Relaxed structures: W2CTa

In W2CTa, one Ta atom in 7 was replaced by Al, In or Bi. All runs used one cell of 28 atoms, in which the atoms and the lattice relaxed.

Al substituting for Ta in W2CTa (R-3m), 1 in 7, relaxed in r2SCAN:
{"group": "R-3", "cell": {"a": 8.003, "c": 21.072}, "sites": [["Al", "3b", 0, 0, 0.5], ["C", "3a", 0, 0, 0], ["C", "18f", 0.0472, 0.2367, 0.6678], ["Ta", "18f", 0.0487, 0.2435, 0.1662], ["W", "6c", 0, 0, 0.273], ["W", "18f", 0.0463, 0.2376, 0.9428], ["W", "18f", 0.0479, 0.2378, 0.3904]]}

Al substituting for Ta in W2CTa (R-3m), 1 in 7, relaxed in PBEsol:
{"group": "R-3", "cell": {"a": 7.964, "c": 21.014}, "sites": [["Al", "3b", 0, 0, 0.5], ["C", "3a", 0, 0, 0], ["C", "18f", 0.0472, 0.2366, 0.6678], ["Ta", "18f", 0.048, 0.2432, 0.1662], ["W", "6c", 0, 0, 0.2731], ["W", "18f", 0.0461, 0.2377, 0.943], ["W", "18f", 0.0476, 0.2374, 0.3903]]}

In substituting for Ta in W2CTa (R-3m), 1 in 7, relaxed in r2SCAN:
{"group": "R-3", "cell": {"a": 8.031, "c": 21.134}, "sites": [["C", "3b", 0, 0, 0.5], ["C", "18f", 0.0484, 0.8112, 0.1679], ["In", "3a", 0, 0, 0], ["Ta", "18f", 0.0458, 0.805, 0.6663], ["W", "6c", 0, 0, 0.2271], ["W", "18f", 0.0449, 0.8079, 0.4428], ["W", "18f", 0.0478, 0.8076, 0.889]]}

In substituting for Ta in W2CTa (R-3m), 1 in 7, relaxed in PBEsol:
{"group": "R-3", "cell": {"a": 7.99, "c": 21.063}, "sites": [["C", "3b", 0, 0, 0.5], ["C", "18f", 0.0483, 0.8113, 0.168], ["In", "3a", 0, 0, 0], ["Ta", "18f", 0.0451, 0.8046, 0.6663], ["W", "6c", 0, 0, 0.227], ["W", "18f", 0.045, 0.8078, 0.443], ["W", "18f", 0.0477, 0.8081, 0.889]]}

Bi substituting for Ta in W2CTa (R-3m), 1 in 7, relaxed in r2SCAN:
{"group": "R-3", "cell": {"a": 8.042, "c": 21.205}, "sites": [["Bi", "3a", 0, 0, 0], ["C", "3b", 0, 0, 0.5], ["C", "18f", 0.0489, 0.8116, 0.1678], ["Ta", "18f", 0.0427, 0.8054, 0.6662], ["W", "6c", 0, 0, 0.2264], ["W", "18f", 0.0445, 0.8079, 0.4428], ["W", "18f", 0.0481, 0.8062, 0.8882]]}

Bi substituting for Ta in W2CTa (R-3m), 1 in 7, relaxed in PBEsol:
{"group": "R-3", "cell": {"a": 7.999, "c": 21.157}, "sites": [["Bi", "3a", 0, 0, 0], ["C", "3b", 0, 0, 0.5], ["C", "18f", 0.0488, 0.8117, 0.1677], ["Ta", "18f", 0.0422, 0.8056, 0.6662], ["W", "6c", 0, 0, 0.2259], ["W", "18f", 0.0445, 0.8076, 0.443], ["W", "18f", 0.048, 0.8064, 0.8883]]}
